Computed properties of UCo2In (Fm-3m)

UCo2In was built from UNi2In (Fm-3m) by replacing Ni by Co.

Method
The geometry is from PBEsol (our DFT code, 420 eV cutoff) under symmetry constraints. Values from the machine-learned potential MACE-MPA-0 follow a separate relaxation.

Computing times, on virtual CPUs of a shared AMD EPYC server
Method | k-points | One run
PBEsol (our DFT code) | 10×10×10 | 32 s on 1 CPU
r2SCAN (VASP) | 10×10×10 | not given
r2SCAN+SOC (VASP) | 10×10×10 | not given
MS0 (VASP) | 10×10×10 | not given
MACE-MPA-0 | n/a | under 1 s on 1 CPU
One run is the wall time to compute the 4-atom cell from scratch, at fixed geometry with those k-points, plus any analysis of its bands, orbitals and charges, which differs between methods.

A machine-learned potential finds that this structure, once disturbed, distorts and gains at least 65 meV per atom. In compounds of U, Np and Pu the orbital moment opposes the spin and is usually the larger, so a spin moment doesn't compare with a measured moment. Several 5f metals to which DFT gives moments, such as δ-Pu and UAl2, really have no magnetic order. Spin-orbit coupling is strong in a 5f shell, and a method leaves it out unless its name or settings say otherwise. Spin-orbit coupling splits 5f bands by about 1 eV, so the gaps, masses and densities of states of a method without it are rough. PBEsol: Without a Hubbard U, the 5f levels lie too near the Fermi level, and PBEsol's volumes for magnetic 5f compounds are typically 4 to 5% below the measured ones. The density of states is a broadened average over interpolated bands, and can be 20% or more from the value at the Fermi level itself. Bulk UCo2In was computed with parallel spins. At its relaxed geometry under PBEsol, one antiparallel start ends within 15 meV per magnetic atom, so the true order is left open.

Structure
The crystal is cubic (Fm-3m). Its primitive cell in JSON:
{"lattice_angstrom": [[-2.2386, -2.2386, 3.1659], [-2.2386, 2.2386, 3.1659], [-4.4772, 0.0, 0.0]], "species": ["Co", "Co", "In", "U"], "fractional": [[0.25, 0.25, 0.25], [0.75, 0.75, 0.75], [0.5, 0.5, 0.5], [0.0, 0.0, 0.0]]}

Properties
Method | Formation energy (eV/atom) | Spin moment per atom (μB) | Volume per atom (Å³) | Density of states at E_F (states/eV per atom)
PBEsol | 0.047 | 0.17 | 15.87 | 1.52
MACE-MPA-0 | 0.007 | n/a | 16.96 | n/a

It has no band gap in PBEsol, and the states at the Fermi level are mainly U f and Co d. In VASP, PBEsol converged to another spin state. The hybrid HSE06 in our DFT code has no result, as its electronic state failed the program's own checks.

Stability
At 0 K, PBEsol finds it unstable, with imaginary vibration at the zone centre (down to 95i cm⁻¹). In PBEsol it is unstable against its elements.